Relaxed structures: NbGaF6

One point defect at a time was put into NbGaF6: F vacancy; Ga interstitial; O interstitial. The perfect cell has 24 atoms. Its lattice was held, and the atoms relaxed.

A neutral F vacancy in NbGaF6 (P312), 24-atom cell, spin-polarized, relaxed in PBEsol:
23
Lattice="2.8085 -4.8645 -5.4516 -5.617 0 -5.4516 2.8085 4.8645 -5.4516" pbc="T T T"
F -1.908 -0.543 -12.106
Ga 0.172 -0.402 -10.793
F -0.239 1.758 -9.741
F -0.808 4.387 -9.55
F -1.138 -1.136 -9.247
F 2.377 -0.29 -8.996
F 1.572 -2.817 -8.84
Nb 0.243 3.173 -8.52
Nb -2.793 -1.251 -8.127
F -2.682 -3.077 -7.879
Nb 2.647 -1.695 -7.764
F 1.273 1.953 -7.495
F -1.253 2.764 -7.443
F 0.759 4.551 -7.32
F -4.466 -1.064 -7.036
F 1.078 -1.17 -6.765
F -1.886 -0.179 -6.814
F 2.919 -3.109 -6.468
Ga -0.038 0.521 -5.5
Ga 2.634 4.461 -5.491
F -1.045 -1.299 -4.181
F 1.948 -0.285 -4.029
F 1.374 2.596 -3.235

A neutral Ga interstitial in NbGaF6 (P312), 24-atom cell, spin-polarized, relaxed in PBEsol:
25
Lattice="2.8085 -4.8645 -5.4516 -5.617 0 -5.4516 2.8085 4.8645 -5.4516" pbc="T T T"
F 3.136 0.18 -12.878
F -2.105 -3.219 -12.265
F -2.074 -0.511 -12.061
Ga 2.662 1.522 -11.037
Ga -0.094 -0.161 -10.782
F -1.176 4.479 -9.585
F -0.533 1.843 -9.402
F -1.302 -1.234 -9.302
F 2.071 -3.081 -9.132
F -3.473 -2.848 -9.085
F 4.336 -1.638 -8.986
F 1.887 -0.418 -8.807
Nb -0.089 3.4 -8.377
Nb -2.836 -1.369 -8.076
Nb 2.801 -1.788 -7.863
F 1.046 2.474 -7.183
F -1.568 3.154 -7.221
F -2.076 0.037 -7.065
F -1.807 -2.631 -6.975
F -4.308 -1.5 -6.818
F 1.171 -1.937 -6.735
Ga 2.648 4.586 -5.459
Ga 0.041 0.412 -5.336
F -1.367 -1.166 -4.104
F 1.749 -0.171 -3.736

A neutral O interstitial in NbGaF6 (P312), 24-atom cell, relaxed in PBEsol:
25
Lattice="2.8085 -4.8645 -5.4516 -5.617 0 -5.4516 2.8085 4.8645 -5.4516" pbc="T T T"
F -1.886 -0.196 -12.45
F -1.838 -3.012 -12.194
Ga 2.329 1.642 -10.631
F -1.074 3.098 -10.364
F -1.615 -1.354 -9.677
F 2.129 -0.74 -9.196
F 0.593 1.661 -8.99
Nb 0.088 3.503 -8.853
Nb -2.929 -1.462 -8.386
Nb 3.046 -1.669 -7.846
F -1.376 3.289 -7.716
F -2.287 -0.009 -7.427
F -2.155 -2.712 -7.255
F 1.093 3.96 -7.3
F 1.434 -1.801 -6.862
F 0.253 1.207 -6.206
Ga 2.801 4.507 -5.531
Ga -0.043 0.291 -4.771
O -1.077 -1.146 -4.527
F 1.701 -0.157 -4.233
F 1.783 -2.845 -3.909
F -3.16 0.433 -3.793
F 1.669 2.985 -3.612
F -0.488 1.492 -3.424
F 1.008 -1.237 -2.026
